Relaxed structures: Be2Zn3SSe4

In Be2Zn3SSe4, every Zn atom was replaced by Mg, Cd or Hg. Each began in the structure of Be2Zn3SSe4, and the atoms and the lattice relaxed within its symmetry.

Be2Zn3SSe4 (I-4m2), relaxed in optPBE-vdW (VASP):
{"group": "I-4m2", "cell": {"a": 3.851, "c": 27.763}, "sites": [["Be", "4e", 0, 0, 0.2098], ["S", "2c", 0, 0.5, 0.25], ["Se", "4f", 0, 0.5, 0.0551], ["Se", "4f", 0, 0.5, 0.6655], ["Zn", "2a", 0, 0, 0], ["Zn", "4e", 0, 0, 0.3899]]}

Be2Zn3SSe4 (I-4m2), relaxed in r2SCAN (VASP):
{"group": "I-4m2", "cell": {"a": 3.808, "c": 27.344}, "sites": [["Be", "4e", 0, 0, 0.2092], ["S", "2c", 0, 0.5, 0.25], ["Se", "4f", 0, 0.5, 0.0546], ["Se", "4f", 0, 0.5, 0.6642], ["Zn", "2a", 0, 0, 0], ["Zn", "4e", 0, 0, 0.3908]]}

Be2Mg3SSe4 (I-4m2), relaxed in r2SCAN (VASP):
{"group": "I-4m2", "cell": {"a": 3.88, "c": 28.71}, "sites": [["Be", "4e", 0, 0, 0.2119], ["Mg", "2a", 0, 0, 0], ["Mg", "4e", 0, 0, 0.3872], ["S", "2c", 0, 0.5, 0.25], ["Se", "4f", 0, 0.5, 0.0564], ["Se", "4f", 0, 0.5, 0.6696]]}

Be2Cd3SSe4 (I-4m2), relaxed in r2SCAN (VASP):
{"group": "I-4m2", "cell": {"a": 3.94, "c": 29.694}, "sites": [["Be", "4e", 0, 0, 0.2139], ["Cd", "2a", 0, 0, 0], ["Cd", "4e", 0, 0, 0.384], ["S", "2c", 0, 0.5, 0.25], ["Se", "4f", 0, 0.5, 0.058], ["Se", "4f", 0, 0.5, 0.6744]]}

Be2Hg3SSe4 (I-4m2), relaxed in optPBE-vdW (VASP):
{"group": "I-4m2", "cell": {"a": 3.966, "c": 30.88}, "sites": [["Be", "4e", 0, 0, 0.215], ["Hg", "2a", 0, 0, 0], ["Hg", "4e", 0, 0, 0.3822], ["S", "2c", 0, 0.5, 0.25], ["Se", "4f", 0, 0.5, 0.0589], ["Se", "4f", 0, 0.5, 0.6771]]}

Be2Hg3SSe4 (I-4m2), relaxed in r2SCAN (VASP):
{"group": "I-4m2", "cell": {"a": 3.939, "c": 30.147}, "sites": [["Be", "4e", 0, 0, 0.2144], ["Hg", "2a", 0, 0, 0], ["Hg", "4e", 0, 0, 0.3829], ["S", "2c", 0, 0.5, 0.25], ["Se", "4f", 0, 0.5, 0.0586], ["Se", "4f", 0, 0.5, 0.6759]]}

Be2Cd3SSe4 (I-4m2), held on the lattice of Be2Zn3SSe4, relaxed in PBEsol (VASP):
{"group": "I-4m2", "cell": {"a": 3.79, "c": 27.167}, "sites": [["Be", "4e", 0, 0, 0.2157], ["Cd", "2a", 0, 0, 0], ["Cd", "4e", 0, 0, 0.382], ["S", "2c", 0, 0.5, 0.25], ["Se", "4f", 0, 0.5, 0.059], ["Se", "4f", 0, 0.5, 0.6774]]}

Be2Cd3SSe4 (I-4m2), held on the lattice of Be2Zn3SSe4, relaxed in r2SCAN (VASP):
{"group": "I-4m2", "cell": {"a": 3.808, "c": 27.343}, "sites": [["Be", "4e", 0, 0, 0.2153], ["Cd", "2a", 0, 0, 0], ["Cd", "4e", 0, 0, 0.3823], ["S", "2c", 0, 0.5, 0.25], ["Se", "4f", 0, 0.5, 0.0588], ["Se", "4f", 0, 0.5, 0.6769]]}
